Crystal record: RbGd2Ag3Te5 (Cmcm)

The starting structure is Crystallography Open Database 4340030.

VASP relaxed the atoms and the lattice in PBE+U, with PBE PAW potentials (Rb_sv, Ag, Te, Gd), a 520 eV cutoff, Gaussian smearing of 0.05 eV, U = 6 eV on Gd f and 5×5×1 k-points along the computed cell's own vectors. The spins are collinear and spin–orbit coupling is left out, so no moment has an orbital part. An atom's moment is the part within a sphere round it, so the atoms' moments needn't add up to the cell's. In a test, a search of spin orders like the one below ended with antiparallel spins for three in four known antiferromagnets, and with parallel ones for seven in eight ferromagnets.

Computing times, on virtual CPUs of a shared Intel Xeon server
Method | k-points | Work | Runs | Total CPU time
PBE+U (VASP) | 5×5×1 | 1 cell of 22 atoms, relaxed | 7 | 20 h
A total includes any relaxation, mostly from another method's geometry, and further runs for band edges, spin states, other properties or references, whose cells and meshes can differ.

The PBE+U formation energy is against the pure elements, each relaxed by the same method. It includes the fitted corrections of Wang et al. (2021) that the Materials Project uses: −0.422 eV for each Te. In a test on known compounds, such values lay typically 0.05 eV per atom from measured enthalpies, and over 0.18 in one case of ten. It doesn't show whether the crystal is stable against other compounds.

The crystal is orthorhombic (Cmcm). Its 22-atom cell in extended XYZ format, in Å:
22
Lattice="2.3035 -8.1398 0 2.3035 8.1398 0 0 0 18.6064" pbc="T T T"
Rb 2.303 -0.951 13.955
Rb 2.303 0.951 4.652
Ag 2.303 -5.484 13.955
Ag 2.303 5.484 4.652
Ag 2.303 6.733 9.851
Ag 2.303 -6.733 0.548
Ag 2.303 -6.733 8.755
Ag 2.303 6.733 18.058
Te 2.303 7.153 2.262
Te 2.303 -7.153 11.565
Te 2.303 -7.153 16.345
Te 2.303 7.153 7.041
Te 2.303 2.85 1.366
Te 2.303 -2.85 10.67
Te 2.303 -2.85 17.24
Te 2.303 2.85 7.937
Te 2.303 4.219 13.955
Te 2.303 -4.219 4.652
Gd 2.303 -3.094 1.747
Gd 2.303 3.094 11.05
Gd 2.303 3.094 16.859
Gd 2.303 -3.094 7.556

Spin moments in μB, in the same order of atoms:
PBE+U: 0.00 0.00 0.00 0.00 0.00 0.00 0.00 0.00 −0.02 −0.02 0.02 0.02 0.00 0.00 0.00 0.00 0.00 0.00 6.89 6.89 −6.89 −6.89

Property | Method and value
Net spin moment of the 22-atom cell | PBE+U gives 0.00 μB
Formation energy | PBE+U gives −1.073 eV/atom
Volume | PBE+U gives 31.72 Å³ per atom

In PBE+U the state given has antiparallel spins that cancel, and a gap at the computed k-points. Its spins started with sizes of 7 μB on Gd. The crystal was first relaxed from a start with parallel spins, and two other patterns of signs were then tried at that geometry. The lower lay 1 meV per atom of Gd below the first state, so it was relaxed in its turn and is the one given. The first had parallel spins, with a net moment of 28.00 μB for this cell. So small a difference leaves the true order open. The relaxation kept the symmetry of the atoms and their starting spins. Any distortions of under 0.02 Å were then averaged out.

The measured lattice constant a is 4.548 Å at 293 K (Meng et al., 2014), while PBE+U gives 4.607 Å. The measured lattice constant b is 16.06 Å at 293 K (Meng et al., 2014), while PBE+U gives 16.280 Å. The measured lattice constant c is 18.417 Å at 293 K (Meng et al., 2014), while PBE+U gives 18.606 Å.